Relaxed structures: GaAlPSb

Biaxial strain was applied to GaAlPSb in the (0001) plane. Positive strain is tensile. Indices refer to the conventional cell of the ordered crystal (R3m). The atoms and the rest of the lattice relaxed, so that the only stress is the imposed one.

GaAlPSb (R3m), -1% biaxial strain in the (0001) plane, relaxed in PBE (VASP):
{"group": "R3m", "cell": {"a": 4.092, "c": 20.478}, "sites": [["Al", "3a", 0, 0, 0.0076], ["Ga", "3a", 0, 0, 0.4915], ["P", "3a", 0, 0, 0.3748], ["Sb", "3a", 0, 0, 0.8762]]}

GaAlPSb (R3m), +1% biaxial strain in the (0001) plane, relaxed in PBE (VASP):
{"group": "R3m", "cell": {"a": 4.174, "c": 20.293}, "sites": [["Al", "3a", 0, 0, 0.992], ["Ga", "3a", 0, 0, 0.5076], ["P", "3a", 0, 0, 0.6257], ["Sb", "3a", 0, 0, 0.1247]]}

GaAlPSb (R3m), +2% biaxial strain in the (0001) plane, relaxed in PBE (VASP):
{"group": "R3m", "cell": {"a": 4.216, "c": 20.207}, "sites": [["Al", "3a", 0, 0, 0.9918], ["Ga", "3a", 0, 0, 0.5072], ["P", "3a", 0, 0, 0.6259], ["Sb", "3a", 0, 0, 0.1251]]}

GaAlPSb (R3m), +2% biaxial strain in the (0001) plane, other dimensions held, relaxed in PBE (VASP):
{"group": "R3m", "cell": {"a": 4.216, "c": 20.384}, "sites": [["Al", "3a", 0, 0, 0.9921], ["Ga", "3a", 0, 0, 0.5074], ["P", "3a", 0, 0, 0.6256], ["Sb", "3a", 0, 0, 0.125]]}
